Tetragonal ZnHgI4 from first principles

This crystal was derived from MgHgI4 (P-4m2; itself made from HgI2 by substitution) by replacing Mg by Zn.

The geometry is from PBE+D3(BJ) (GPAW, 550 eV cutoff) under symmetry constraints. Single-point runs followed with the hybrid PBE0 (our DFT code) and LDA (Quantum ESPRESSO). Values from r2SCAN+rVV10 (our DFT code) follow a separate relaxation.

Computing times, on virtual CPUs of a shared Intel Xeon (Granite Rapids) server
Method | k-points | One run
PBE+D3(BJ) (GPAW) | 9×9×3 | not given
LDA (Quantum ESPRESSO) | 9×9×3 | not given
r2SCAN+rVV10 (our DFT code) | 9×9×3 | 2.2 min on 1 CPU
PBE0 (our DFT code) | 5×5×2 | 3 min on 2 CPUs
One run is the wall time to compute the 6-atom cell from scratch, at fixed geometry with those k-points, plus any analysis of its bands, orbitals and charges, which differs between methods.

Spin-orbit coupling is left out of the properties listed below, though the crystal holds Hg and I. The formation energy's elemental references include the I2 molecule.

Tetragonal, P-4m2 (No. 115), with a = 4.256 Å, c = 12.553 Å
Zn 1d (0, 0, 1/2)
I 2g (1/2, 0, 0.1488), 2g (0, 1/2, 0.3742)
Hg 1b (1/2, 1/2, 0)

Zn has 4 I at 2.65 Å; Hg has 4 I at 2.83 Å.

Property | Method and value
Band gap (eV) | PBE+D3(BJ) gives 1.59, PBE0 gives 3.17, r2SCAN+rVV10 gives 1.98, LDA gives 1.30
Formation energy (eV/atom) | PBE+D3(BJ) gives −0.721, r2SCAN+rVV10 gives −0.763
Volume per atom (Å³) | PBE+D3(BJ) gives 37.90, r2SCAN+rVV10 gives 37.91
Harmonic-mean electron mass (m_e) | PBE+D3(BJ) gives 0.230, r2SCAN+rVV10 gives 0.263
Harmonic-mean hole mass (m_e) | PBE+D3(BJ) gives 0.57, r2SCAN+rVV10 gives 0.60

In PBE+D3(BJ) the gap is direct; the valence edge is mainly I p; the conduction edge is mainly Hg s and I p. Local-orbital vdW-DF2 in the program SIESTA disagrees on the volume per atom, giving 41.91 Å³.